Orthorhombic Zr8Cu4Zn3Hg from first principles

Zr8Cu4Zn3Hg was built from Zr2AuZn (I4/mmm) by replacing 25% of the Zn by Hg in an ordered pattern, then replacing Au by Cu.

VASP relaxed the cell in PBEsol, with PBE PAW potentials (Cu, Zn, Zr_sv, Hg), a 500 eV cutoff, Gaussian smearing of 0.1 eV.

Computing times, on virtual CPUs of a shared Intel Xeon server
Method | k-points | One run
PBEsol (VASP) | 5×5×5 | 4.9 min on 4 CPUs
One run is the wall time to compute the 16-atom cell from scratch, at fixed geometry with those k-points, plus any analysis of its bands, orbitals and charges, which differs between methods.

A machine-learned potential finds that this structure, once disturbed, distorts and gains at least 7 meV per atom. The density of states is a broadened average over interpolated bands, and can be 20% or more from the value at the Fermi level itself.

The crystal is orthorhombic (Immm). Its primitive cell in fractional coordinates:
a, b, c = 6.368, 7.62, 7.62 Å; α, β, γ = 119.25°, 114.7°, 65.3°
Hg 0 0.5 0.5
Zn 0.2571 0.7429 0.2571
Zn 0.5 0 0
Zn 0.7429 0.2571 0.7429
Zr 0.1265 0.3681 0.1156
Zr 0.3789 0.6319 0.8844
Zr 0.6211 0.8844 0.6319
Zr 0.8735 0.1156 0.3681
Zr 0.3789 0.1156 0.3681
Zr 0.6211 0.3681 0.1156
Zr 0.8735 0.6319 0.8844
Zr 0.1265 0.8844 0.6319
Cu 0 0 0
Cu 0.2489 0.2511 0.7489
Cu 0.5 0.5 0.5
Cu 0.7511 0.7489 0.2511

Property | PBEsol
Formation energy (eV/atom) | −0.161
Volume per atom (Å³) | 17.64
Density of states within 0.4 eV of E_F (states/eV per atom) | 0.92

It has no band gap in PBEsol, and the states at the Fermi level are mainly Zr d. The machine-learned potential MACE-MPA-0 has no result, as it relaxes the crystal to another structure.